Relaxed structures: AlBN2

One point defect at a time was put into AlBN2: Al-on-B antisite; N vacancy (next to 1 Al and 3 B); Al vacancy. The perfect cell has 28 atoms. Its lattice was held, and the atoms relaxed.

A neutral Al-on-B antisite in AlBN2 (R3m), 28-atom cell, relaxed in r2SCAN (VASP):
{"group": "R3", "cell": {"a": 7.547, "c": 13.968}, "sites": [["Al", "3a", 0, 0, 0.0005], ["Al", "3a", 0, 0, 0.4988], ["Al", "9b", 0.0481, 0.8063, 0.1688], ["Al", "9b", 0.139, 0.4237, 0.4965], ["B", "9b", 0.0475, 0.8157, 0.6711], ["B", "9b", 0.1407, 0.4343, 0.0034], ["N", "3a", 0, 0, 0.1282], ["N", "3a", 0, 0, 0.634], ["N", "9b", 0.0449, 0.8056, 0.3009], ["N", "9b", 0.048, 0.8104, 0.7808], ["N", "9b", 0.1224, 0.4019, 0.6293], ["N", "9b", 0.1457, 0.429, 0.112]]}

A neutral Al-on-B antisite in AlBN2 (R3m), 28-atom cell, relaxed in PBEsol (VASP):
{"group": "R3", "cell": {"a": 7.532, "c": 14.014}, "sites": [["Al", "3a", 0, 0, 0.5008], ["Al", "3a", 0, 0, 0.9994], ["Al", "9b", 0.0485, 0.243, 0.1699], ["Al", "9b", 0.1392, 0.715, 0.4974], ["B", "9b", 0.0398, 0.2322, 0.6636], ["B", "9b", 0.1489, 0.7138, 0.9958], ["N", "3a", 0, 0, 0.3654], ["N", "3a", 0, 0, 0.8717], ["N", "9b", 0.0501, 0.2376, 0.5554], ["N", "9b", 0.0542, 0.2667, 0.037], ["N", "9b", 0.1384, 0.7108, 0.3652], ["N", "9b", 0.1436, 0.7146, 0.8866]]}

A neutral N vacancy (next to 1 Al and 3 B) in AlBN2 (R3m), 28-atom cell, spin-polarized, relaxed in r2SCAN (VASP):
{"group": "R3", "cell": {"a": 7.547, "c": 13.968}, "sites": [["Al", "3a", 0, 0, 0.3833], ["Al", "9b", 0.0478, 0.8088, 0.0226], ["Al", "9b", 0.1465, 0.4291, 0.3516], ["B", "3a", 0, 0, 0.8588], ["B", "9b", 0.0502, 0.6087, 0.1914], ["B", "9b", 0.1585, 0.4544, 0.8675], ["N", "3a", 0, 0, 0.9705], ["N", "9b", 0.0353, 0.8136, 0.1587], ["N", "9b", 0.0506, 0.8102, 0.6302], ["N", "9b", 0.1486, 0.4364, 0.974], ["N", "9b", 0.1648, 0.4397, 0.4863]]}

A neutral N vacancy (next to 1 Al and 3 B) in AlBN2 (R3m), 28-atom cell, spin-polarized, relaxed in PBEsol (VASP):
{"group": "R3", "cell": {"a": 7.532, "c": 14.014}, "sites": [["Al", "3a", 0, 0, 0.6192], ["Al", "9b", 0.0505, 0.2387, 0.3141], ["Al", "9b", 0.1411, 0.7142, 0.6436], ["B", "3a", 0, 0, 0.1396], ["B", "9b", 0.0409, 0.2231, 0.8011], ["B", "9b", 0.1085, 0.7249, 0.1415], ["N", "3a", 0, 0, 0.0297], ["N", "9b", 0.0462, 0.2311, 0.6938], ["N", "9b", 0.0494, 0.2275, 0.1781], ["N", "9b", 0.143, 0.7014, 0.5082], ["N", "9b", 0.1446, 0.7167, 0.037]]}

A neutral Al vacancy in AlBN2 (R3m), 28-atom cell, spin-polarized, relaxed in r2SCAN (VASP):
{"group": "R3", "cell": {"a": 7.547, "c": 13.968}, "sites": [["Al", "9b", 0.0521, 0.8075, 0.022], ["Al", "9b", 0.1447, 0.4197, 0.3566], ["B", "3a", 0, 0, 0.8622], ["B", "9b", 0.0528, 0.8099, 0.5291], ["B", "9b", 0.1536, 0.4437, 0.8612], ["N", "3a", 0, 0, 0.5015], ["N", "3a", 0, 0, 0.9712], ["N", "9b", 0.0471, 0.812, 0.1556], ["N", "9b", 0.0549, 0.815, 0.6382], ["N", "9b", 0.1469, 0.4345, 0.9667], ["N", "9b", 0.1487, 0.4272, 0.4902]]}

A neutral Al vacancy in AlBN2 (R3m), 28-atom cell, spin-polarized, relaxed in PBEsol (VASP):
{"group": "R3", "cell": {"a": 7.532, "c": 14.014}, "sites": [["Al", "9b", 0.0587, 0.248, 0.3097], ["Al", "9b", 0.141, 0.7201, 0.6444], ["B", "3a", 0, 0, 0.138], ["B", "9b", 0.0441, 0.2256, 0.8057], ["B", "9b", 0.1439, 0.7181, 0.138], ["N", "3a", 0, 0, 0.0293], ["N", "3a", 0, 0, 0.4981], ["N", "9b", 0.045, 0.2295, 0.7004], ["N", "9b", 0.0527, 0.2392, 0.1757], ["N", "9b", 0.1441, 0.7141, 0.5107], ["N", "9b", 0.1487, 0.7219, 0.0291]]}
